Relaxed structures: PbTe

In PbTe, one Te atom in 16 was replaced by Cl or Bi. All runs used one cell of 32 atoms, in which the atoms and the lattice relaxed.

Cl substituting for Te in PbTe (Cmcm), 1 in 16, relaxed in PBEsol (GPAW):
{"group": "Fmm2", "cell": {"a": 15.672, "b": 17.766, "c": 15.417}, "sites": [["Cl", "4a", 0, 0, 0.9827], ["Pb", "8d", 0.1249, 0, 0.313], ["Pb", "8d", 0.1251, 0, 0.8144], ["Pb", "16e", 0.1234, 0.1255, 0.5614], ["Pb", "16e", 0.1246, 0.2499, 0.3119], ["Pb", "16e", 0.1269, 0.124, 0.063], ["Te", "4a", 0, 0, 0.4778], ["Te", "8b", 0.25, 0.25, 0.1429], ["Te", "8c", 0, 0.1242, 0.2283], ["Te", "8c", 0, 0.1252, 0.7285], ["Te", "8c", 0, 0.2469, 0.9787], ["Te", "8d", 0.2454, 0, 0.6493], ["Te", "16e", 0.249, 0.1252, 0.896]]}

Bi substituting for Te in PbTe (Cmcm), 1 in 16, relaxed in PBEsol (GPAW):
{"group": "Fmm2", "cell": {"a": 15.652, "b": 17.794, "c": 15.446}, "sites": [["Bi", "4a", 0, 0, 0.9781], ["Pb", "8d", 0.1234, 0, 0.8138], ["Pb", "8d", 0.1258, 0, 0.3127], ["Pb", "16e", 0.1233, 0.1235, 0.0616], ["Pb", "16e", 0.1251, 0.2493, 0.312], ["Pb", "16e", 0.1257, 0.1253, 0.5629], ["Te", "4a", 0, 0, 0.4792], ["Te", "8b", 0.25, 0.25, 0.1471], ["Te", "8c", 0, 0.1244, 0.2294], ["Te", "8c", 0, 0.1253, 0.728], ["Te", "8c", 0, 0.2488, 0.4793], ["Te", "8d", 0.2489, 0, 0.1459], ["Te", "16e", 0.25, 0.1251, 0.8961]]}
